Relaxed structures: Pb3Sn2S2Te3

In Pb3Sn2S2Te3, every Pb atom was replaced by Mg or Eu. Each began in the structure of Pb3Sn2S2Te3, and the atoms and the lattice relaxed within its symmetry.

Pb3Sn2S2Te3 (R3m), relaxed in PBEsol (VASP):
{"group": "R3m", "cell": {"a": 4.36, "c": 53.232}, "sites": [["Pb", "3a", 0, 0, 0.0943], ["Pb", "3a", 0, 0, 0.2979], ["Pb", "3a", 0, 0, 0.9047], ["S", "3a", 0, 0, 0.3979], ["S", "3a", 0, 0, 0.6013], ["Sn", "3a", 0, 0, 0.4995], ["Sn", "3a", 0, 0, 0.7034], ["Te", "3a", 0, 0, 0.0019], ["Te", "3a", 0, 0, 0.201], ["Te", "3a", 0, 0, 0.7982]]}

Pb3Sn2S2Te3 (R3m), relaxed in r2SCAN (VASP):
{"group": "R3m", "cell": {"a": 4.417, "c": 54.37}, "sites": [["Pb", "3a", 0, 0, 0.0932], ["Pb", "3a", 0, 0, 0.2965], ["Pb", "3a", 0, 0, 0.9031], ["S", "3a", 0, 0, 0.3997], ["S", "3a", 0, 0, 0.6029], ["Sn", "3a", 0, 0, 0.4984], ["Sn", "3a", 0, 0, 0.702], ["Te", "3a", 0, 0, 0.0029], ["Te", "3a", 0, 0, 0.2019], ["Te", "3a", 0, 0, 0.7994]]}

Pb3Sn2S2Te3 (R3m), relaxed in LDA (SIESTA):
{"group": "R3m", "cell": {"a": 4.348, "c": 53.023}, "sites": [["Pb", "3a", 0, 0, 0.0944], ["Pb", "3a", 0, 0, 0.2979], ["Pb", "3a", 0, 0, 0.9047], ["S", "3a", 0, 0, 0.3979], ["S", "3a", 0, 0, 0.6013], ["Sn", "3a", 0, 0, 0.4995], ["Sn", "3a", 0, 0, 0.7033], ["Te", "3a", 0, 0, 0.0018], ["Te", "3a", 0, 0, 0.2011], ["Te", "3a", 0, 0, 0.7981]]}

Mg3Sn2S2Te3 (R3m), relaxed in PBEsol (VASP):
{"group": "R3m", "cell": {"a": 4.096, "c": 51.061}, "sites": [["Mg", "3a", 0, 0, 0.0935], ["Mg", "3a", 0, 0, 0.2947], ["Mg", "3a", 0, 0, 0.9066], ["S", "3a", 0, 0, 0.4022], ["S", "3a", 0, 0, 0.6021], ["Sn", "3a", 0, 0, 0.5006], ["Sn", "3a", 0, 0, 0.7014], ["Te", "3a", 0, 0, 0.2075], ["Te", "3a", 0, 0, 0.7952], ["Te", "3a", 0, 0, 0.9962]]}

Mg3Sn2S2Te3 (R3m), relaxed in LDA (SIESTA):
{"group": "R3m", "cell": {"a": 4.097, "c": 50.641}, "sites": [["Mg", "3a", 0, 0, 0.0937], ["Mg", "3a", 0, 0, 0.2947], ["Mg", "3a", 0, 0, 0.9066], ["S", "3a", 0, 0, 0.4023], ["S", "3a", 0, 0, 0.6021], ["Sn", "3a", 0, 0, 0.5007], ["Sn", "3a", 0, 0, 0.7014], ["Te", "3a", 0, 0, 0.2075], ["Te", "3a", 0, 0, 0.7951], ["Te", "3a", 0, 0, 0.996]]}
